Crystal record: Sc2SeS2 (Pm)

This crystal was derived from Sc2Se3 (P21/m) by replacing 66.7% of the Se by S in an ordered pattern.

Method
We optimised the atoms and lattice with plane-wave r2SCAN in our DFT code, keeping the symmetry. We then ran the hybrid HSE06 (VASP) on the result. For comparison we relaxed it with PBEsol (our DFT code).

Computing times, on virtual CPUs of a shared AMD EPYC server
Method | k-points | One run
r2SCAN (our DFT code) | 4×7×3 | 64 s on 1 CPU
PBEsol (our DFT code) | 4×7×3 | 43 s on 1 CPU
r2SCAN+D3(BJ)-ATM (our DFT code) | 4×7×3 | 38 s on 1 CPU
HSE06 (VASP) | 2×4×2 | not given
ωB97X (VASP) | 2×4×2 | not given
One run is the wall time to compute the 10-atom cell from scratch, at fixed geometry with those k-points, plus any analysis of its bands, orbitals and charges, which differs between methods.

The formation energy's elemental references include the S8 molecule.

Structure
The crystal is monoclinic, Pm (No. 6), with a = 6.570 Å, b = 3.773 Å, c = 9.496 Å, β = 102.4°. Its sites are Sc 1b (0.120, 1/2, 0.147), 1a (0.846, 0, 0.859), 1b (0.281, 1/2, 0.520), 1a (0.745, 0, 0.478); Se 1b (0.523, 1/2, 0.323), 1b (0.966, 1/2, 0.662); S 1a (0.493, 0, 0.656), 1b (0.756, 1/2, 0.001), 1a (0.211, 0, 0.003), 1a (0.059, 0, 0.351).

Stability
At 0 K, r2SCAN finds no imaginary vibration at the zone centre. Its r2SCAN energy of mixing from Sc2Se3 and Sc2S3 in the P21/m structure is +4 meV/atom.

Properties
Band gap (eV): r2SCAN gives 1.52, HSE06 gives 2.13, PBEsol gives 0.95
Formation energy (eV/atom): r2SCAN gives −2.103, PBEsol gives −1.855
Volume per atom (Å³): r2SCAN gives 22.99, PBEsol gives 22.10
Mean static permittivity: r2SCAN gives 16.5
Bulk modulus (GPa): PBEsol gives 45

In r2SCAN the gap is indirect; the valence edge is mainly Se p and S p; the conduction edge is mainly Sc d. ωB97X typically makes a semiconductor's gap 4.2 eV too wide. The hybrid ωB97X in the program VASP disagrees on the band gap, giving 6.67 eV.